Relaxed structures: HgZn7S4Te4

In HgZn7S4Te4, one Te atom in 12 (site 4 of 4) was replaced by P, As or Bi. All runs used one cell of 48 atoms, in which the atoms and the lattice relaxed.

HgZn7S4Te4 (P3m1), relaxed in r2SCAN+D3(BJ):
{"group": "P3m1", "cell": {"a": 4.073, "c": 27.005}, "sites": [["Hg", "1a", 0, 0, 0.1171], ["S", "1a", 0, 0, 0.0245], ["S", "1a", 0, 0, 0.5357], ["S", "1b", "1/3", "2/3", 0.646], ["S", "1c", "2/3", "1/3", 0.2908], ["Te", "1b", "1/3", "2/3", 0.1701], ["Te", "1b", "1/3", "2/3", 0.4149], ["Te", "1b", "1/3", "2/3", 0.9039], ["Te", "1c", "2/3", "1/3", 0.7697], ["Zn", "1a", 0, 0, 0.622], ["Zn", "1b", "1/3", "2/3", 0.0013], ["Zn", "1b", "1/3", "2/3", 0.2675], ["Zn", "1b", "1/3", "2/3", 0.5122], ["Zn", "1b", "1/3", "2/3", 0.7316], ["Zn", "1c", "2/3", "1/3", 0.3767], ["Zn", "1c", "2/3", "1/3", 0.8661]]}

HgZn7S4Te4 (P3m1), relaxed in HSE06:
{"group": "P3m1", "cell": {"a": 4.126, "c": 27.206}, "sites": [["Hg", "1a", 0, 0, 0.8817], ["S", "1a", 0, 0, 0.4646], ["S", "1a", 0, 0, 0.9743], ["S", "1b", "1/3", "2/3", 0.3538], ["S", "1c", "2/3", "1/3", 0.7101], ["Te", "1b", "1/3", "2/3", 0.0955], ["Te", "1b", "1/3", "2/3", 0.5858], ["Te", "1b", "1/3", "2/3", 0.8313], ["Te", "1c", "2/3", "1/3", 0.2299], ["Zn", "1a", 0, 0, 0.3782], ["Zn", "1b", "1/3", "2/3", 0.2678], ["Zn", "1b", "1/3", "2/3", 0.4884], ["Zn", "1b", "1/3", "2/3", 0.7339], ["Zn", "1b", "1/3", "2/3", 0.9978], ["Zn", "1c", "2/3", "1/3", 0.133], ["Zn", "1c", "2/3", "1/3", 0.624]]}

HgZn7S4Te4 (P3m1), relaxed in B3LYP:
{"group": "P3m1", "cell": {"a": 4.194, "c": 27.61}, "sites": [["Hg", "1a", 0, 0, 0.8814], ["S", "1a", 0, 0, 0.4643], ["S", "1a", 0, 0, 0.9746], ["S", "1b", "1/3", "2/3", 0.3532], ["S", "1c", "2/3", "1/3", 0.7094], ["Te", "1b", "1/3", "2/3", 0.0961], ["Te", "1b", "1/3", "2/3", 0.5859], ["Te", "1b", "1/3", "2/3", 0.8312], ["Te", "1c", "2/3", "1/3", 0.2301], ["Zn", "1a", 0, 0, 0.3783], ["Zn", "1b", "1/3", "2/3", 0.2673], ["Zn", "1b", "1/3", "2/3", 0.4888], ["Zn", "1b", "1/3", "2/3", 0.7341], ["Zn", "1b", "1/3", "2/3", 0.9988], ["Zn", "1c", "2/3", "1/3", 0.133], ["Zn", "1c", "2/3", "1/3", 0.6233]]}

P substituting for Te (site 4 of 4) in HgZn7S4Te4 (P3m1), 1 in 12, spin-polarized, relaxed in r2SCAN:
{"group": "P31m", "cell": {"a": 7.038, "c": 27.116}, "sites": [["Hg", "3c", 0, 0.664, 0.8823], ["P", "1a", 0, 0, 0.5852], ["S", "1a", 0, 0, 0.3551], ["S", "2b", "1/3", "2/3", 0.3555], ["S", "3c", 0, 0.3305, 0.7062], ["S", "3c", 0, 0.6662, 0.9747], ["S", "3c", 0, 0.668, 0.4667], ["Te", "1a", 0, 0, 0.0961], ["Te", "1a", 0, 0, 0.8289], ["Te", "2b", "1/3", "2/3", 0.0963], ["Te", "2b", "1/3", "2/3", 0.5865], ["Te", "2b", "1/3", "2/3", 0.827], ["Te", "3c", 0, 0.3336, 0.2311], ["Zn", "1a", 0, 0, 0.2704], ["Zn", "1a", 0, 0, 0.4992], ["Zn", "1a", 0, 0, 0.7287], ["Zn", "1a", 0, 0, 0.9992], ["Zn", "2b", "1/3", "2/3", 0.2708], ["Zn", "2b", "1/3", "2/3", 0.4894], ["Zn", "2b", "1/3", "2/3", 0.7258], ["Zn", "2b", "1/3", "2/3", 0.9995], ["Zn", "3c", 0, 0.2996, 0.6175], ["Zn", "3c", 0, 0.3333, 0.1353], ["Zn", "3c", 0, 0.6684, 0.3814]]}

P substituting for Te (site 4 of 4) in HgZn7S4Te4 (P3m1), 1 in 12, spin-polarized, relaxed in PBEsol:
{"group": "P31m", "cell": {"a": 6.982, "c": 26.925}, "sites": [["Hg", "3c", 0, 0.6638, 0.8822], ["P", "1a", 0, 0, 0.5851], ["S", "1a", 0, 0, 0.3553], ["S", "2b", "1/3", "2/3", 0.3558], ["S", "3c", 0, 0.3306, 0.7064], ["S", "3c", 0, 0.6662, 0.9745], ["S", "3c", 0, 0.6683, 0.4671], ["Te", "1a", 0, 0, 0.0957], ["Te", "1a", 0, 0, 0.8287], ["Te", "2b", "1/3", "2/3", 0.0958], ["Te", "2b", "1/3", "2/3", 0.5868], ["Te", "2b", "1/3", "2/3", 0.8268], ["Te", "3c", 0, 0.3336, 0.231], ["Zn", "1a", 0, 0, 0.2705], ["Zn", "1a", 0, 0, 0.4989], ["Zn", "1a", 0, 0, 0.729], ["Zn", "1a", 0, 0, 0.9986], ["Zn", "2b", "1/3", "2/3", 0.2709], ["Zn", "2b", "1/3", "2/3", 0.4896], ["Zn", "2b", "1/3", "2/3", 0.726], ["Zn", "2b", "1/3", "2/3", 0.9989], ["Zn", "3c", 0, 0.2997, 0.618], ["Zn", "3c", 0, 0.3332, 0.1351], ["Zn", "3c", 0, 0.6682, 0.3814]]}

P substituting for Te (site 4 of 4) in HgZn7S4Te4 (P3m1), 1 in 12, spin-polarized, relaxed in r2SCAN+D3(BJ):
{"group": "P31m", "cell": {"a": 6.993, "c": 26.978}, "sites": [["Hg", "3c", 0, 0.6636, 0.1177], ["P", "1a", 0, 0, 0.415], ["S", "1a", 0, 0, 0.6448], ["S", "2b", "1/3", "2/3", 0.6443], ["S", "3c", 0, 0.3305, 0.2937], ["S", "3c", 0, 0.6662, 0.0253], ["S", "3c", 0, 0.6684, 0.5331], ["Te", "1a", 0, 0, 0.1714], ["Te", "1a", 0, 0, 0.9041], ["Te", "2b", "1/3", "2/3", 0.1734], ["Te", "2b", "1/3", "2/3", 0.4134], ["Te", "2b", "1/3", "2/3", 0.9039], ["Te", "3c", 0, 0.3336, 0.7689], ["Zn", "1a", 0, 0, 0.001], ["Zn", "1a", 0, 0, 0.2712], ["Zn", "1a", 0, 0, 0.501], ["Zn", "1a", 0, 0, 0.7295], ["Zn", "2b", "1/3", "2/3", 0.0007], ["Zn", "2b", "1/3", "2/3", 0.2743], ["Zn", "2b", "1/3", "2/3", 0.5105], ["Zn", "2b", "1/3", "2/3", 0.7291], ["Zn", "3c", 0, 0.2995, 0.3823], ["Zn", "3c", 0, 0.3332, 0.8647], ["Zn", "3c", 0, 0.6684, 0.6187]]}

P substituting for Te (site 4 of 4) in HgZn7S4Te4 (P3m1), 1 in 12, spin-polarized, relaxed in HSE06:
{"group": "P31m", "cell": {"a": 7.078, "c": 27.221}, "sites": [["Hg", "3c", 0, 0.6642, 0.8817], ["P", "1a", 0, 0, 0.5856], ["S", "1a", 0, 0, 0.355], ["S", "2b", "1/3", "2/3", 0.3554], ["S", "3c", 0, 0.3307, 0.7072], ["S", "3c", 0, 0.6663, 0.9737], ["S", "3c", 0, 0.6677, 0.4669], ["Te", "1a", 0, 0, 0.0955], ["Te", "1a", 0, 0, 0.83], ["Te", "2b", "1/3", "2/3", 0.0956], ["Te", "2b", "1/3", "2/3", 0.5869], ["Te", "2b", "1/3", "2/3", 0.8282], ["Te", "3c", 0, 0.3336, 0.2307], ["Zn", "1a", 0, 0, 0.27], ["Zn", "1a", 0, 0, 0.4993], ["Zn", "1a", 0, 0, 0.7297], ["Zn", "1a", 0, 0, 0.9984], ["Zn", "2b", "1/3", "2/3", 0.2704], ["Zn", "2b", "1/3", "2/3", 0.4895], ["Zn", "2b", "1/3", "2/3", 0.7267], ["Zn", "2b", "1/3", "2/3", 0.9986], ["Zn", "3c", 0, 0.3001, 0.6184], ["Zn", "3c", 0, 0.3333, 0.1346], ["Zn", "3c", 0, 0.6684, 0.3814]]}

P substituting for Te (site 4 of 4) in HgZn7S4Te4 (P3m1), 1 in 12, spin-polarized, relaxed in B3LYP:
{"group": "P31m", "cell": {"a": 7.195, "c": 27.634}, "sites": [["Hg", "3c", 0, 0.3355, 0.8818], ["P", "1a", 0, 0, 0.5855], ["S", "1a", 0, 0, 0.3544], ["S", "2b", "1/3", "2/3", 0.3547], ["S", "3c", 0, 0.3331, 0.4663], ["S", "3c", 0, 0.3337, 0.9744], ["S", "3c", 0, 0.6696, 0.7066], ["Te", "1a", 0, 0, 0.0963], ["Te", "1a", 0, 0, 0.8302], ["Te", "2b", "1/3", "2/3", 0.0964], ["Te", "2b", "1/3", "2/3", 0.5864], ["Te", "2b", "1/3", "2/3", 0.8286], ["Te", "3c", 0, 0.6665, 0.2309], ["Zn", "1a", 0, 0, 0.2696], ["Zn", "1a", 0, 0, 0.4995], ["Zn", "1a", 0, 0, 0.73], ["Zn", "1a", 0, 0, 0.9996], ["Zn", "2b", "1/3", "2/3", 0.2699], ["Zn", "2b", "1/3", "2/3", 0.4895], ["Zn", "2b", "1/3", "2/3", 0.7272], ["Zn", "2b", "1/3", "2/3", 0.9997], ["Zn", "3c", 0, 0.3316, 0.3813], ["Zn", "3c", 0, 0.6667, 0.1347], ["Zn", "3c", 0, 0.7001, 0.6174]]}

As substituting for Te (site 4 of 4) in HgZn7S4Te4 (P3m1), 1 in 12, spin-polarized, relaxed in r2SCAN:
{"group": "P31m", "cell": {"a": 7.05, "c": 27.157}, "sites": [["As", "1a", 0, 0, 0.4152], ["Hg", "3c", 0, 0.6654, 0.1173], ["S", "1a", 0, 0, 0.6455], ["S", "2b", "1/3", "2/3", 0.6454], ["S", "3c", 0, 0.3319, 0.2925], ["S", "3c", 0, 0.6664, 0.025], ["S", "3c", 0, 0.6668, 0.5344], ["Te", "1a", 0, 0, 0.1708], ["Te", "1a", 0, 0, 0.9039], ["Te", "2b", "1/3", "2/3", 0.1718], ["Te", "2b", "1/3", "2/3", 0.4141], ["Te", "2b", "1/3", "2/3", 0.9038], ["Te", "3c", 0, 0.3334, 0.7693], ["Zn", "1a", 0, 0, 0.0006], ["Zn", "1a", 0, 0, 0.2703], ["Zn", "1a", 0, 0, 0.5042], ["Zn", "1a", 0, 0, 0.7304], ["Zn", "2b", "1/3", "2/3", 0.0004], ["Zn", "2b", "1/3", "2/3", 0.2716], ["Zn", "2b", "1/3", "2/3", 0.5115], ["Zn", "2b", "1/3", "2/3", 0.7302], ["Zn", "3c", 0, 0.3082, 0.3803], ["Zn", "3c", 0, 0.3333, 0.8651], ["Zn", "3c", 0, 0.6676, 0.6199]]}

As substituting for Te (site 4 of 4) in HgZn7S4Te4 (P3m1), 1 in 12, spin-polarized, relaxed in PBEsol:
{"group": "P31m", "cell": {"a": 6.994, "c": 26.972}, "sites": [["As", "1a", 0, 0, 0.4153], ["Hg", "3c", 0, 0.6654, 0.1172], ["S", "1a", 0, 0, 0.6453], ["S", "2b", "1/3", "2/3", 0.6452], ["S", "3c", 0, 0.3321, 0.2923], ["S", "3c", 0, 0.6664, 0.0252], ["S", "3c", 0, 0.667, 0.5342], ["Te", "1a", 0, 0, 0.171], ["Te", "1a", 0, 0, 0.9043], ["Te", "2b", "1/3", "2/3", 0.1719], ["Te", "2b", "1/3", "2/3", 0.4139], ["Te", "2b", "1/3", "2/3", 0.9042], ["Te", "3c", 0, 0.3334, 0.7694], ["Zn", "1a", 0, 0, 0.0011], ["Zn", "1a", 0, 0, 0.2702], ["Zn", "1a", 0, 0, 0.5045], ["Zn", "1a", 0, 0, 0.7302], ["Zn", "2b", "1/3", "2/3", 0.0009], ["Zn", "2b", "1/3", "2/3", 0.2715], ["Zn", "2b", "1/3", "2/3", 0.5113], ["Zn", "2b", "1/3", "2/3", 0.7301], ["Zn", "3c", 0, 0.3087, 0.3799], ["Zn", "3c", 0, 0.3333, 0.8652], ["Zn", "3c", 0, 0.6674, 0.6199]]}

As substituting for Te (site 4 of 4) in HgZn7S4Te4 (P3m1), 1 in 12, spin-polarized, relaxed in r2SCAN+D3(BJ):
{"group": "P31m", "cell": {"a": 7.004, "c": 27.023}, "sites": [["As", "1a", 0, 0, 0.4153], ["Hg", "3c", 0, 0.6653, 0.1172], ["S", "1a", 0, 0, 0.6454], ["S", "2b", "1/3", "2/3", 0.6452], ["S", "3c", 0, 0.332, 0.2925], ["S", "3c", 0, 0.6664, 0.025], ["S", "3c", 0, 0.6671, 0.5343], ["Te", "1a", 0, 0, 0.1712], ["Te", "1a", 0, 0, 0.9041], ["Te", "2b", "1/3", "2/3", 0.1722], ["Te", "2b", "1/3", "2/3", 0.414], ["Te", "2b", "1/3", "2/3", 0.904], ["Te", "3c", 0, 0.3334, 0.7693], ["Zn", "1a", 0, 0, 0.0007], ["Zn", "1a", 0, 0, 0.2705], ["Zn", "1a", 0, 0, 0.5043], ["Zn", "1a", 0, 0, 0.7302], ["Zn", "2b", "1/3", "2/3", 0.0006], ["Zn", "2b", "1/3", "2/3", 0.2719], ["Zn", "2b", "1/3", "2/3", 0.5114], ["Zn", "2b", "1/3", "2/3", 0.73], ["Zn", "3c", 0, 0.3082, 0.3802], ["Zn", "3c", 0, 0.3333, 0.865], ["Zn", "3c", 0, 0.6676, 0.6199]]}

As substituting for Te (site 4 of 4) in HgZn7S4Te4 (P3m1), 1 in 12, spin-polarized, relaxed in HSE06:
{"group": "P31m", "cell": {"a": 7.09, "c": 27.262}, "sites": [["As", "1a", 0, 0, 0.4147], ["Hg", "3c", 0, 0.6655, 0.1178], ["S", "1a", 0, 0, 0.6456], ["S", "2b", "1/3", "2/3", 0.6454], ["S", "3c", 0, 0.3321, 0.2916], ["S", "3c", 0, 0.6664, 0.5342], ["S", "3c", 0, 0.6664, 0.026], ["Te", "1a", 0, 0, 0.1698], ["Te", "1a", 0, 0, 0.9045], ["Te", "2b", "1/3", "2/3", 0.1707], ["Te", "2b", "1/3", "2/3", 0.4136], ["Te", "2b", "1/3", "2/3", 0.9044], ["Te", "3c", 0, 0.3334, 0.7697], ["Zn", "1a", 0, 0, 0.0013], ["Zn", "1a", 0, 0, 0.2699], ["Zn", "1a", 0, 0, 0.5039], ["Zn", "1a", 0, 0, 0.7306], ["Zn", "2b", "1/3", "2/3", 0.0011], ["Zn", "2b", "1/3", "2/3", 0.2712], ["Zn", "2b", "1/3", "2/3", 0.5112], ["Zn", "2b", "1/3", "2/3", 0.7305], ["Zn", "3c", 0, 0.3087, 0.3798], ["Zn", "3c", 0, 0.3333, 0.8656], ["Zn", "3c", 0, 0.6675, 0.6198]]}

As substituting for Te (site 4 of 4) in HgZn7S4Te4 (P3m1), 1 in 12, spin-polarized, relaxed in B3LYP:
{"group": "P31m", "cell": {"a": 7.209, "c": 27.674}, "sites": [["As", "1a", 0, 0, 0.5853], ["Hg", "3c", 0, 0.3344, 0.8822], ["S", "1a", 0, 0, 0.3538], ["S", "2b", "1/3", "2/3", 0.3539], ["S", "3c", 0, 0.3336, 0.9746], ["S", "3c", 0, 0.3344, 0.4653], ["S", "3c", 0, 0.6682, 0.7078], ["Te", "1a", 0, 0, 0.0963], ["Te", "1a", 0, 0, 0.8305], ["Te", "2b", "1/3", "2/3", 0.0964], ["Te", "2b", "1/3", "2/3", 0.586], ["Te", "2b", "1/3", "2/3", 0.8297], ["Te", "3c", 0, 0.6666, 0.2305], ["Zn", "1a", 0, 0, 0.2689], ["Zn", "1a", 0, 0, 0.4965], ["Zn", "1a", 0, 0, 0.7306], ["Zn", "1a", 0, 0, 0.9998], ["Zn", "2b", "1/3", "2/3", 0.269], ["Zn", "2b", "1/3", "2/3", 0.4887], ["Zn", "2b", "1/3", "2/3", 0.7292], ["Zn", "2b", "1/3", "2/3", 0.9999], ["Zn", "3c", 0, 0.3325, 0.3801], ["Zn", "3c", 0, 0.6667, 0.1345], ["Zn", "3c", 0, 0.6913, 0.6192]]}

Bi substituting for Te (site 4 of 4) in HgZn7S4Te4 (P3m1), 1 in 12, spin-polarized, relaxed in r2SCAN:
{"group": "P31m", "cell": {"a": 7.084, "c": 27.293}, "sites": [["Bi", "1a", 0, 0, 0.584], ["Hg", "3c", 0, 0.6691, 0.8838], ["S", "1a", 0, 0, 0.353], ["S", "2b", "1/3", "2/3", 0.3521], ["S", "3c", 0, 0.3364, 0.7108], ["S", "3c", 0, 0.6626, 0.4625], ["S", "3c", 0, 0.667, 0.9758], ["Te", "1a", 0, 0, 0.0961], ["Te", "1a", 0, 0, 0.8299], ["Te", "2b", "1/3", "2/3", 0.096], ["Te", "2b", "1/3", "2/3", 0.5851], ["Te", "2b", "1/3", "2/3", 0.8316], ["Te", "3c", 0, 0.3328, 0.2296], ["Zn", "1a", 0, 0, 0.2683], ["Zn", "1a", 0, 0, 0.4875], ["Zn", "1a", 0, 0, 0.7313], ["Zn", "1a", 0, 0, 0.9997], ["Zn", "2b", "1/3", "2/3", 0.2674], ["Zn", "2b", "1/3", "2/3", 0.4867], ["Zn", "2b", "1/3", "2/3", 0.7338], ["Zn", "2b", "1/3", "2/3", 0.9996], ["Zn", "3c", 0, 0.333, 0.6248], ["Zn", "3c", 0, 0.3333, 0.1339], ["Zn", "3c", 0, 0.6648, 0.3772]]}

Bi substituting for Te (site 4 of 4) in HgZn7S4Te4 (P3m1), 1 in 12, spin-polarized, relaxed in PBEsol:
{"group": "P31m", "cell": {"a": 7.023, "c": 27.147}, "sites": [["Bi", "1a", 0, 0, 0.5833], ["Hg", "3c", 0, 0.6692, 0.8842], ["S", "1a", 0, 0, 0.3532], ["S", "2b", "1/3", "2/3", 0.3522], ["S", "3c", 0, 0.3363, 0.7112], ["S", "3c", 0, 0.663, 0.4625], ["S", "3c", 0, 0.6671, 0.9757], ["Te", "1a", 0, 0, 0.0958], ["Te", "1a", 0, 0, 0.8298], ["Te", "2b", "1/3", "2/3", 0.0958], ["Te", "2b", "1/3", "2/3", 0.5849], ["Te", "2b", "1/3", "2/3", 0.8316], ["Te", "3c", 0, 0.3327, 0.2294], ["Zn", "1a", 0, 0, 0.2684], ["Zn", "1a", 0, 0, 0.4864], ["Zn", "1a", 0, 0, 0.7315], ["Zn", "1a", 0, 0, 0.9994], ["Zn", "2b", "1/3", "2/3", 0.2675], ["Zn", "2b", "1/3", "2/3", 0.4864], ["Zn", "2b", "1/3", "2/3", 0.7341], ["Zn", "2b", "1/3", "2/3", 0.9993], ["Zn", "3c", 0, 0.3331, 0.6256], ["Zn", "3c", 0, 0.3333, 0.1339], ["Zn", "3c", 0, 0.6648, 0.3769]]}

Bi substituting for Te (site 4 of 4) in HgZn7S4Te4 (P3m1), 1 in 12, spin-polarized, relaxed in r2SCAN+D3(BJ):
{"group": "P31m", "cell": {"a": 7.038, "c": 27.162}, "sites": [["Bi", "1a", 0, 0, 0.5837], ["Hg", "3c", 0, 0.6695, 0.884], ["S", "1a", 0, 0, 0.3532], ["S", "2b", "1/3", "2/3", 0.3523], ["S", "3c", 0, 0.3364, 0.7109], ["S", "3c", 0, 0.6628, 0.4626], ["S", "3c", 0, 0.6671, 0.9759], ["Te", "1a", 0, 0, 0.096], ["Te", "1a", 0, 0, 0.8295], ["Te", "2b", "1/3", "2/3", 0.0959], ["Te", "2b", "1/3", "2/3", 0.585], ["Te", "2b", "1/3", "2/3", 0.8314], ["Te", "3c", 0, 0.3327, 0.2295], ["Zn", "1a", 0, 0, 0.2684], ["Zn", "1a", 0, 0, 0.4871], ["Zn", "1a", 0, 0, 0.7311], ["Zn", "1a", 0, 0, 0.9997], ["Zn", "2b", "1/3", "2/3", 0.2676], ["Zn", "2b", "1/3", "2/3", 0.4867], ["Zn", "2b", "1/3", "2/3", 0.7338], ["Zn", "2b", "1/3", "2/3", 0.9995], ["Zn", "3c", 0, 0.3327, 0.625], ["Zn", "3c", 0, 0.3333, 0.134], ["Zn", "3c", 0, 0.6648, 0.3771]]}
